Relaxed structures: GaSb

Films of GaSb with (100) faces were cut to different thicknesses. Each has the bulk's composition, and bare surfaces. The in-plane lattice was held at the bulk's, and all atoms relaxed.

The (100) surface of GaSb (I-4m2), 8.2 Å film, relaxed in PBEsol (GPAW):
6
Lattice="3.0635 0 0 0 5.4522 0 0 0 18.4562" pbc="T T F"
Sb 1.607 2.726 6.324
Ga 1.883 0 6.753
Sb 0.221 0 9.228
Ga 1.223 2.726 9.228
Ga 1.883 0 11.703
Sb 1.607 2.726 12.133

The (100) surface of GaSb (I-4m2), 10.9 Å film, relaxed in PBEsol (GPAW):
8
Lattice="3.0635 0 0 0 5.4522 0 0 0 21.1843" pbc="T T F"
Sb 1.786 2.726 6.198
Ga 1.825 0 6.956
Ga 0.745 2.726 8.834
Sb 0.239 0 9.445
Sb 1.771 2.726 11.74
Ga 2.277 0 12.35
Ga 0.293 2.726 14.228
Sb 0.254 0 14.986

The (100) surface of GaSb (I-4m2), 13.6 Å film, relaxed in PBEsol (GPAW):
10
Lattice="3.0635 0 0 0 5.4522 0 0 0 23.9124" pbc="T T F"
Sb 1.577 2.726 6.354
Ga 1.831 0 6.814
Ga 0.952 2.726 9.114
Sb 0.144 0 9.298
Ga 2.41 0 11.956
Sb 1.602 2.726 11.956
Sb 0.144 0 14.614
Ga 0.952 2.726 14.798
Ga 1.831 0 17.098
Sb 1.577 2.726 17.559

The (100) surface of GaSb (I-4m2), 16.4 Å film, relaxed in PBEsol (GPAW):
12
Lattice="3.0635 0 0 0 5.4522 0 0 0 26.6405" pbc="T T F"
Sb 1.535 2.726 6.327
Ga 1.804 0 6.871
Ga 0.897 2.726 9.042
Sb 0.116 0 9.353
Sb 1.61 2.726 11.867
Ga 2.463 0 12.067
Ga 0.931 2.726 14.574
Sb 0.078 0 14.773
Sb 1.648 2.726 17.288
Ga 2.429 0 17.599
Ga 0.272 2.726 19.77
Sb 0.003 0 20.313
